Trigonal SrGe2Si2 from first principles

This crystal was modelled from SrAl2Si2 (P-3m1) by replacing Al by Ge.

How was it computed?
r2SCAN: meta-GGA DFT (VASP), gave the structure
MACE-MPA-0: machine-learned potential, relaxed for itself

Computing times, on virtual CPUs of a shared server
Method | k-points | One run
r2SCAN (VASP) | 11×11×5 | not given
r2SCAN (GPAW) | 11×11×5 | 2 min on 2 CPUs
rSCAN (VASP) | 11×11×5 | not given
MACE-MPA-0 | n/a | under 1 s on 1 CPU
One run is the wall time to compute the 5-atom cell from scratch, at fixed geometry with those k-points, plus any analysis of its bands, orbitals and charges, which differs between methods.

The density of states is a broadened average over interpolated bands, and can be 20% or more from the value at the Fermi level itself.

What does the calculation predict?
Formation energy (eV/atom): r2SCAN gives −0.128, MACE-MPA-0 gives −0.115
Volume per atom (Å³): r2SCAN gives 22.92, MACE-MPA-0 gives 22.89
Bulk modulus (GPa): r2SCAN gives 52, MACE-MPA-0 gives 46
Density of states at E_F (states/eV per atom): r2SCAN gives 0.22
Shear modulus (GPa): r2SCAN gives 33, MACE-MPA-0 gives 14
Debye temperature from elasticity (K): r2SCAN gives 324, MACE-MPA-0 gives 217
Highest phonon at Γ (cm⁻¹): r2SCAN gives 330, MACE-MPA-0 gives 279

It has no band gap in r2SCAN.

What is known of its stability?
At 0 K, r2SCAN finds no imaginary vibration at the zone centre.

Where are the atoms?
The crystal is trigonal (P-3m1). Its primitive cell in POSCAR format:
SrGe2Si2
1.0
4.3879 0 0
-2.194 3.8001 0
0 0 6.8724
Ge Si Sr
2 2 1
Direct
0.6667 0.3333 0.3539
0.3333 0.6667 0.6461
0.6667 0.3333 0.7103
0.3333 0.6667 0.2897
0 0 0